Crystal record: GeSi4C4Sn (I-4)

The starting structure is that of SiC (F-43m), with 1/5 of the Si replaced by Sn and 1/5 of the C replaced by Ge in one ordered arrangement.

How was it computed?
The geometry is from r2SCAN (our DFT code, 500 eV cutoff) under symmetry constraints. Single-point runs followed with the hybrid HSE06 (our DFT code).

Computing times, on virtual CPUs of a shared AMD EPYC server
Method | k-points | One run
r2SCAN (our DFT code) | 6×6×6 | 40 s on 1 CPU
r2SCAN (VASP) | 6×6×6 | not given
TASK (GPAW) | 6×6×6 | not given
revM06 (VASP) | 4×4×4 | not given
HSE06 (our DFT code) | 4×4×4 | 60 s on 1 CPU
One run is the wall time to compute the 10-atom cell from scratch, at fixed geometry with those k-points, plus any analysis of its bands, orbitals and charges, which differs between methods.

The formation energy's elemental references include diamond-cubic C. For the thermal conductivity, force constants were fitted to randomly displaced supercells, with k-meshes of their own, for the phonons' Boltzmann equation with three-phonon, four-phonon and isotope scattering. The crystal is perfect, ordered and at its 0 K volume, and conduction and scattering by electrons are left out. With r2SCAN or PBEsol, half of about 90 measured crystals came within a fifth and nine in ten within a factor of 2, not counting the softest and most anharmonic, for which no value is given. A random alloy can conduct several times less than an ordered one, and tens of times less if its masses differ widely. A learned potential lacks long-range dipole forces, and is typically 10 to 25% from DFT.

Where are the atoms?
data_GeSi4C4Sn
_symmetry_space_group_name_H-M 'I-4'
_symmetry_Int_Tables_number 82
_cell_length_a 7.429
_cell_length_b 7.429
_cell_length_c 4.756
_cell_angle_alpha 90
_cell_angle_beta 90
_cell_angle_gamma 90
loop_
_atom_site_label
_atom_site_fract_x
_atom_site_fract_y
_atom_site_fract_z
C1 0.2902 0.393 0.2149
Si1 0.1134 0.2837 0.4598
Ge1 0.5 0 0.25
Sn1 0 0 0

What does the calculation predict?
Property | r2SCAN | HSE06
Band gap (eV) | 1.30 | 1.72
Formation energy (eV/atom) | 0.119 | n/a
Volume per atom (Å³) | 13.12 | n/a
Mean lattice thermal conductivity at 300 K (W/(m K)) | 77.9 | n/a

In r2SCAN the gap is indirect; the valence edge is mainly C p and Ge p. revM06 typically makes a semiconductor's gap 1.3 eV too wide. The hybrid revM06 in the program VASP disagrees on the band gap, giving 3.13 eV. VdW-DF2 in the program VASP disagrees on the volume per atom, giving 14.04 Å³. The tight-binding model GFN1-xTB has no result, as it failed a test of convergence.

What is known of its stability?
At 0 K, r2SCAN finds no imaginary vibration at the zone centre. In r2SCAN it is unstable against its elements.